Relaxed structures: CuZnRhO4

In CuZnRhO4, one Zn atom in 4 was replaced by Cd or Au. All runs used one cell of 28 atoms, in which the atoms and the lattice relaxed.

CuZnRhO4 (Imma), relaxed in optPBE-vdW (VASP):
{"group": "Imma", "cell": {"a": 5.795, "b": 6.076, "c": 8.991}, "sites": [["Cu", "4c", 0.25, 0.25, 0.25], ["O", "8h", 0, 0.0343, 0.2236], ["O", "8i", 0.2285, 0.25, 0.9796], ["Rh", "4a", 0, 0, 0], ["Zn", "4e", 0, 0.25, 0.6537]]}

Cd substituting for Zn in CuZnRhO4 (Imma), 1 in 4, relaxed in r2SCAN (VASP):
28
Lattice="-5.7351 0 0 0 -6.0676 0 0 0 8.9498" pbc="T T T"
O -4.465 -4.551 0.023
O -1.27 -4.551 0.023
Cd -2.868 -4.551 1.439
O 0 -2.847 1.972
O 0 -0.186 1.972
Cu -4.346 -1.517 2.28
Cu -1.389 -1.517 2.28
O -2.868 -2.712 2.574
O -2.868 -0.322 2.574
Zn 0 -4.551 3.123
O -4.171 -4.551 4.277
O -1.564 -4.551 4.277
Rh -2.868 -3.023 4.519
Rh -2.868 -0.01 4.519
O -4.174 -1.517 4.73
O -1.561 -1.517 4.73
Zn 0 -1.517 5.876
O -2.868 -5.837 6.502
O -2.868 -3.264 6.502
Cu -4.301 -4.551 6.702
Cu -1.434 -4.551 6.702
O 0 -5.856 6.905
O 0 -3.246 6.905
Zn -2.868 -1.517 7.558
O -4.416 -1.517 8.749
O -1.319 -1.517 8.749
Rh 0 -3.026 8.893
Rh 0 -0.007 8.893

Cd substituting for Zn in CuZnRhO4 (Imma), 1 in 4, relaxed in PBEsol (VASP):
28
Lattice="-5.7017 0 0 0 -6.0508 0 0 0 8.9716" pbc="T T T"
O -4.445 -4.538 0.041
O -1.256 -4.538 0.041
Cd -2.851 -4.538 1.462
O 0 -2.842 1.953
O 0 -0.183 1.953
Cu -4.324 -1.513 2.286
Cu -1.378 -1.513 2.286
O -2.851 -2.707 2.599
O -2.851 -0.318 2.599
Zn 0 -4.538 3.09
O -4.137 -4.538 4.269
O -1.565 -4.538 4.269
Rh -2.851 -3.017 4.531
Rh -2.851 -0.009 4.531
O -4.139 -1.513 4.757
O -1.563 -1.513 4.757
Zn 0 -1.513 5.917
O -2.851 -5.827 6.502
O -2.851 -3.25 6.502
Cu -4.273 -4.538 6.722
Cu -1.429 -4.538 6.722
O 0 -5.841 6.941
O 0 -3.235 6.941
Zn -2.851 -1.513 7.56
O -4.403 -1.513 8.755
O -1.299 -1.513 8.755
Rh 0 -3.018 8.915
Rh 0 -0.007 8.915

Cd substituting for Zn in CuZnRhO4 (Imma), 1 in 4, relaxed in optPBE-vdW (VASP):
28
Lattice="-5.8171 0 0 0 -6.1252 0 0 0 9.126" pbc="T T T"
O -4.535 -4.594 0.021
O -1.282 -4.594 0.021
Cd -2.909 -4.594 1.453
O 0 -2.884 1.992
O 0 -0.178 1.992
Cu -4.408 -1.531 2.324
Cu -1.41 -1.531 2.324
O -2.909 -2.752 2.64
O -2.909 -0.311 2.64
Zn 0 -4.594 3.178
O -4.227 -4.594 4.371
O -1.59 -4.594 4.371
Rh -2.909 -3.053 4.608
Rh -2.909 -0.01 4.608
O -4.228 -1.531 4.812
O -1.589 -1.531 4.812
Zn 0 -1.531 5.986
O -2.909 -5.907 6.614
O -2.909 -3.281 6.614
Cu -4.361 -4.594 6.834
Cu -1.456 -4.594 6.834
O 0 -5.923 7.059
O 0 -3.265 7.059
Zn -2.909 -1.531 7.723
O -4.487 -1.531 8.931
O -1.33 -1.531 8.931
Rh 0 -3.055 9.069
Rh 0 -0.007 9.069

Au substituting for Zn in CuZnRhO4 (Imma), 1 in 4, relaxed in r2SCAN (VASP):
28
Lattice="-5.6946 0 0 0 -6.0332 0 0 0 9.0344" pbc="T T T"
Au -2.847 -4.525 1.415
O 0 -2.83 1.98
O 0 -0.186 1.98
Cu -4.303 -1.508 2.314
Cu -1.391 -1.508 2.314
O -2.847 -2.718 2.63
O -2.847 -0.299 2.63
Zn 0 -4.525 3.11
O -4.166 -4.525 4.357
O -1.528 -4.525 4.357
Rh -2.847 -3.01 4.563
Rh -2.847 -0.007 4.563
O -4.159 -1.508 4.755
O -1.536 -1.508 4.755
Zn 0 -1.508 5.93
O -2.847 -5.816 6.558
O -2.847 -3.234 6.558
Cu -4.279 -4.525 6.748
Cu -1.416 -4.525 6.748
O 0 -5.843 6.98
O 0 -3.207 6.98
Zn -2.847 -1.508 7.658
O -4.371 -1.508 8.872
O -1.324 -1.508 8.872
O -4.418 -4.525 8.988
O -1.276 -4.525 8.988
Rh 0 -3.011 8.991
Rh 0 -0.006 8.991

Au substituting for Zn in CuZnRhO4 (Imma), 1 in 4, relaxed in PBEsol (VASP):
28
Lattice="-5.6665 0 0 0 -6.0207 0 0 0 9.0348" pbc="T T T"
Au -2.833 -4.516 1.44
O 0 -2.825 1.961
O 0 -0.186 1.961
Cu -4.285 -1.505 2.314
Cu -1.381 -1.505 2.314
O -2.833 -2.716 2.639
O -2.833 -0.294 2.639
Zn 0 -4.516 3.082
O -4.132 -4.516 4.34
O -1.534 -4.516 4.34
Rh -2.833 -3.005 4.562
Rh -2.833 -0.005 4.562
O -4.126 -1.505 4.77
O -1.541 -1.505 4.77
Zn 0 -1.505 5.952
O -2.833 -5.808 6.544
O -2.833 -3.223 6.544
Cu -4.254 -4.516 6.755
Cu -1.413 -4.516 6.755
O 0 -5.829 6.997
O 0 -3.202 6.997
Zn -2.833 -1.505 7.627
O -4.361 -1.505 8.85
O -1.305 -1.505 8.85
O -4.407 -4.516 9.023
O -1.259 -4.516 9.023
Rh 0 -3.004 8.992
Rh 0 -0.006 8.992

Au substituting for Zn in CuZnRhO4 (Imma), 1 in 4, relaxed in optPBE-vdW (VASP):
28
Lattice="-5.7853 0 0 0 -6.0987 0 0 0 9.1913" pbc="T T T"
Au -2.893 -4.574 1.433
O 0 -2.868 1.999
O 0 -0.181 1.999
Cu -4.374 -1.525 2.354
Cu -1.411 -1.525 2.354
O -2.893 -2.753 2.689
O -2.893 -0.296 2.689
Zn 0 -4.574 3.168
O -4.222 -4.574 4.435
O -1.564 -4.574 4.435
Rh -2.893 -3.043 4.642
Rh -2.893 -0.007 4.642
O -4.215 -1.525 4.835
O -1.57 -1.525 4.835
Zn 0 -1.525 6.025
O -2.893 -5.888 6.659
O -2.893 -3.26 6.659
Cu -4.345 -4.574 6.869
Cu -1.44 -4.574 6.869
O 0 -5.913 7.113
O 0 -3.235 7.113
Zn -2.893 -1.525 7.79
O -4.451 -1.525 9.022
O -1.334 -1.525 9.022
Rh 0 -3.043 9.145
Rh 0 -0.007 9.145
O -4.504 -4.574 9.155
O -1.281 -4.574 9.155
